Computed properties of ScCrGa2 (P4/mmm)

ScCrGa2 was derived from ScNbGa2 (Pmmm; itself made from TiAl by substitution) by replacing Nb by Cr.

VASP relaxed the cell in PBEsol, with PBE PAW potentials (Sc_sv, Cr_pv, Ga_d), a 500 eV cutoff, Gaussian smearing of 0.1 eV. A copy was also relaxed with the machine-learned potential MACE-MPA-0.

Computing times, on virtual CPUs of a shared server
Method | k-points | One run
PBEsol (VASP) | 12×9×6 | 4.2 min on 4 CPUs
SCAN (VASP) | 12×9×6 | 38 min on 2 CPUs
MACE-MPA-0 | n/a | under 1 s on 1 CPU
One run is the wall time to compute the 4-atom cell from scratch, at fixed geometry with those k-points, plus any analysis of its bands, orbitals and charges, which differs between methods.

The cell's proportions changed by 55% as it relaxed. The density of states is a broadened average over interpolated bands, and can be 20% or more from the value at the Fermi level itself. The Fermi velocity is from interpolated bands, which at times puts it 10 to 20% too low. Bulk ScCrGa2 was computed with parallel spins. At its relaxed geometry under PBEsol, one antiparallel start ends about 75 meV per magnetic atom lower, so the moment, gap and stability given are not the ground state's.

data_ScCrGa2
_symmetry_space_group_name_H-M 'P4/mmm'
_symmetry_Int_Tables_number 123
_cell_length_a 3.01
_cell_length_b 3.01
_cell_length_c 6.915
_cell_angle_alpha 90
_cell_angle_beta 90
_cell_angle_gamma 90
loop_
_atom_site_label
_atom_site_fract_x
_atom_site_fract_y
_atom_site_fract_z
Sc1 0.5 0.5 0
Ga1 0 0 0.2826
Cr1 0.5 0.5 0.5

Property | PBEsol | MACE-MPA-0
Formation energy (eV/atom) | −0.229 | −0.224
Spin moment per atom (μB) | 0.71 | n/a
Volume per atom (Å³) | 15.67 | 16.58
Bulk modulus (GPa) | n/a | 75
Density of states at E_F (states/eV per atom) | 0.69 | n/a
Mean Fermi velocity (10⁵ m/s) | 3.2 | n/a

It has no band gap in PBEsol, and the states at the Fermi level are mainly Cr d and Sc d.

At 0 K, MACE-MPA-0 finds it unstable, with imaginary vibration in a supercell of 64 atoms (down to 53i cm⁻¹).